Relaxed structures: SrYPb6

In SrYPb6, one Pb atom in 24 was replaced by Ga, Ag or Sn. All runs used one cell of 32 atoms, in which the atoms and the lattice relaxed.

SrYPb6 (Fm-3m), relaxed in MS1 (VASP):
{"group": "Fm-3m", "cell": {"a": 9.811}, "sites": [["Pb", "24d", 0, 0.25, 0.25], ["Sr", "4a", 0, 0, 0], ["Y", "4b", 0, 0, 0.5]]}

Ga substituting for Pb in SrYPb6 (Fm-3m), 1 in 24, relaxed in r2SCAN (VASP):
{"group": "Cmmm", "cell": {"a": 13.874, "b": 13.887, "c": 9.822}, "sites": [["Ga", "2a", 0, 0, 0], ["Pb", "2b", 0, 0.5, 0], ["Pb", "2c", 0, 0.5, 0.5], ["Pb", "2d", 0, 0, 0.5], ["Pb", "4e", 0.25, 0.25, 0], ["Pb", "4f", 0.25, 0.25, 0.5], ["Pb", "16r", 0.1232, 0.1229, 0.2475], ["Pb", "16r", 0.1249, 0.3745, 0.2484], ["Sr", "4g", 0.2469, 0, 0], ["Sr", "4j", 0, 0.2494, 0.5], ["Y", "4h", 0.2474, 0, 0.5], ["Y", "4i", 0, 0.2399, 0]]}

Ga substituting for Pb in SrYPb6 (Fm-3m), 1 in 24, relaxed in PBEsol (VASP):
{"group": "Cmmm", "cell": {"a": 13.707, "b": 13.716, "c": 9.707}, "sites": [["Ga", "2a", 0, 0, 0], ["Pb", "2b", 0, 0.5, 0], ["Pb", "2c", 0, 0.5, 0.5], ["Pb", "2d", 0, 0, 0.5], ["Pb", "4e", 0.25, 0.25, 0], ["Pb", "4f", 0.25, 0.25, 0.5], ["Pb", "16r", 0.1232, 0.123, 0.2471], ["Pb", "16r", 0.1252, 0.3745, 0.2488], ["Sr", "4g", 0.2471, 0, 0], ["Sr", "4j", 0, 0.2493, 0.5], ["Y", "4h", 0.2476, 0, 0.5], ["Y", "4i", 0, 0.2422, 0]]}

Ga substituting for Pb in SrYPb6 (Fm-3m), 1 in 24, relaxed in MS1 (VASP):
{"group": "Cmmm", "cell": {"a": 13.813, "b": 13.823, "c": 9.784}, "sites": [["Ga", "2a", 0, 0, 0], ["Pb", "2b", 0, 0.5, 0], ["Pb", "2c", 0, 0.5, 0.5], ["Pb", "2d", 0, 0, 0.5], ["Pb", "4e", 0.25, 0.25, 0], ["Pb", "4f", 0.25, 0.25, 0.5], ["Pb", "16r", 0.1228, 0.123, 0.2466], ["Pb", "16r", 0.1253, 0.3746, 0.2492], ["Sr", "4g", 0.2476, 0, 0], ["Sr", "4j", 0, 0.2493, 0.5], ["Y", "4h", 0.2472, 0, 0.5], ["Y", "4i", 0, 0.2449, 0]]}

Ag substituting for Pb in SrYPb6 (Fm-3m), 1 in 24, relaxed in r2SCAN (VASP):
{"group": "Cmmm", "cell": {"a": 13.864, "b": 13.895, "c": 9.805}, "sites": [["Ag", "2b", 0, 0.5, 0], ["Pb", "2a", 0, 0, 0], ["Pb", "2c", 0, 0.5, 0.5], ["Pb", "2d", 0, 0, 0.5], ["Pb", "4e", 0.25, 0.25, 0], ["Pb", "4f", 0.25, 0.25, 0.5], ["Pb", "16r", 0.1225, 0.3795, 0.2416], ["Pb", "16r", 0.1248, 0.1266, 0.2523], ["Sr", "4h", 0.2487, 0.5, 0.5], ["Sr", "4i", 0, 0.2492, 0], ["Y", "4g", 0.2444, 0, 0], ["Y", "4j", 0, 0.2575, 0.5]]}

Ag substituting for Pb in SrYPb6 (Fm-3m), 1 in 24, relaxed in PBEsol (VASP):
{"group": "Cmmm", "cell": {"a": 13.701, "b": 13.726, "c": 9.683}, "sites": [["Ag", "2b", 0, 0.5, 0], ["Pb", "2a", 0, 0, 0], ["Pb", "2c", 0, 0.5, 0.5], ["Pb", "2d", 0, 0, 0.5], ["Pb", "4e", 0.25, 0.25, 0], ["Pb", "4f", 0.25, 0.25, 0.5], ["Pb", "16r", 0.1224, 0.3791, 0.2419], ["Pb", "16r", 0.125, 0.1264, 0.2518], ["Sr", "4h", 0.2487, 0.5, 0.5], ["Sr", "4i", 0, 0.2496, 0], ["Y", "4g", 0.2464, 0, 0], ["Y", "4j", 0, 0.2568, 0.5]]}

Ag substituting for Pb in SrYPb6 (Fm-3m), 1 in 24, relaxed in MS1 (VASP):
{"group": "Cmmm", "cell": {"a": 13.8, "b": 13.822, "c": 9.775}, "sites": [["Ag", "2b", 0, 0.5, 0], ["Pb", "2a", 0, 0, 0], ["Pb", "2c", 0, 0.5, 0.5], ["Pb", "2d", 0, 0, 0.5], ["Pb", "4e", 0.25, 0.25, 0], ["Pb", "4f", 0.25, 0.25, 0.5], ["Pb", "16r", 0.1225, 0.3792, 0.2428], ["Pb", "16r", 0.125, 0.1265, 0.2516], ["Sr", "4h", 0.2491, 0.5, 0.5], ["Sr", "4i", 0, 0.2499, 0], ["Y", "4g", 0.2462, 0, 0], ["Y", "4j", 0, 0.2556, 0.5]]}

Sn substituting for Pb in SrYPb6 (Fm-3m), 1 in 24, relaxed in r2SCAN (VASP):
{"group": "Cmmm", "cell": {"a": 13.916, "b": 13.918, "c": 9.848}, "sites": [["Pb", "2b", 0, 0.5, 0], ["Pb", "2c", 0, 0.5, 0.5], ["Pb", "2d", 0, 0, 0.5], ["Pb", "4e", 0.25, 0.25, 0], ["Pb", "4f", 0.25, 0.25, 0.5], ["Pb", "16r", 0.1246, 0.375, 0.2491], ["Pb", "16r", 0.1249, 0.1243, 0.2499], ["Sn", "2a", 0, 0, 0], ["Sr", "4g", 0.2486, 0, 0], ["Sr", "4j", 0, 0.2499, 0.5], ["Y", "4h", 0.2483, 0, 0.5], ["Y", "4i", 0, 0.2424, 0]]}

Sn substituting for Pb in SrYPb6 (Fm-3m), 1 in 24, relaxed in PBEsol (VASP):
{"group": "Cmmm", "cell": {"a": 13.746, "b": 13.75, "c": 9.732}, "sites": [["Pb", "2a", 0, 0, 0], ["Pb", "2c", 0, 0.5, 0.5], ["Pb", "2d", 0, 0, 0.5], ["Pb", "4e", 0.25, 0.25, 0], ["Pb", "4f", 0.25, 0.25, 0.5], ["Pb", "16r", 0.1244, 0.3752, 0.2496], ["Pb", "16r", 0.1251, 0.1247, 0.2493], ["Sn", "2b", 0, 0.5, 0], ["Sr", "4h", 0.2499, 0.5, 0.5], ["Sr", "4i", 0, 0.2514, 0], ["Y", "4g", 0.244, 0.5, 0], ["Y", "4j", 0, 0.251, 0.5]]}

Sn substituting for Pb in SrYPb6 (Fm-3m), 1 in 24, relaxed in MS1 (VASP):
{"group": "Cmmm", "cell": {"a": 13.857, "b": 13.86, "c": 9.799}, "sites": [["Pb", "2a", 0, 0, 0], ["Pb", "2c", 0, 0.5, 0.5], ["Pb", "2d", 0, 0, 0.5], ["Pb", "4e", 0.25, 0.25, 0], ["Pb", "4f", 0.25, 0.25, 0.5], ["Pb", "16r", 0.1242, 0.3756, 0.2489], ["Pb", "16r", 0.125, 0.1249, 0.2497], ["Sn", "2b", 0, 0.5, 0], ["Sr", "4h", 0.2497, 0.5, 0.5], ["Sr", "4i", 0, 0.2507, 0], ["Y", "4g", 0.2461, 0.5, 0], ["Y", "4j", 0, 0.2511, 0.5]]}
